Computed properties of NbP2O6 (Pbca)

NbP2O6 was modelled from NbBi2O6 (Pbca) by replacing Bi by P.

How was it computed?
Structure relaxed by PBEsol in a DFT program. Relaxed separately: the machine-learned potential SevenNet-l3i5.

Computing times, on virtual CPUs of a shared Intel Xeon (Granite Rapids) server
Method | k-points | One run
PBEsol | 6×2×6 | 3.9 min on 2 CPUs
SevenNet-l3i5 | n/a | 2.2 s on 1 CPU
One run is the wall time to compute the 36-atom cell from scratch, at fixed geometry with those k-points, plus any analysis of its bands, orbitals and charges, which differs between methods.

An atom moved by 1.3 Å as the cell relaxed, so its bonds may not be those that it was built with. A machine-learned potential finds that this structure, once disturbed, distorts and gains at least 161 meV per atom. The formation energy's elemental references include orthorhombic P. The density of states is a broadened average over interpolated bands, and can be 20% or more from the value at the Fermi level itself.

Where are the atoms?
data_NbP2O6
_symmetry_space_group_name_H-M 'Pbca'
_symmetry_Int_Tables_number 61
_cell_length_a 4.959
_cell_length_b 5.839
_cell_length_c 16.143
_cell_angle_alpha 90
_cell_angle_beta 90
_cell_angle_gamma 90
loop_
_atom_site_label
_atom_site_fract_x
_atom_site_fract_y
_atom_site_fract_z
O1 0.2685 0.4233 0.2358
O2 0.251 0.2517 0.0222
O3 0.3994 0.0012 0.3756
Nb1 0 0 0
P1 0.0515 0.3237 0.3055

What is known of its stability?
At 0 K, SevenNet-l3i5 finds it unstable, with imaginary vibration at the zone centre (down to 248i cm⁻¹).

What does the calculation predict?
Formation energy (eV/atom): PBEsol gives −1.893, SevenNet-l3i5 gives −1.808
Volume per atom (Å³): PBEsol gives 12.99, SevenNet-l3i5 gives 13.57
Density of states within 0.4 eV of E_F (states/eV per atom): PBEsol gives 0.30

It has no band gap in PBEsol, and the states at the Fermi level are mainly O p.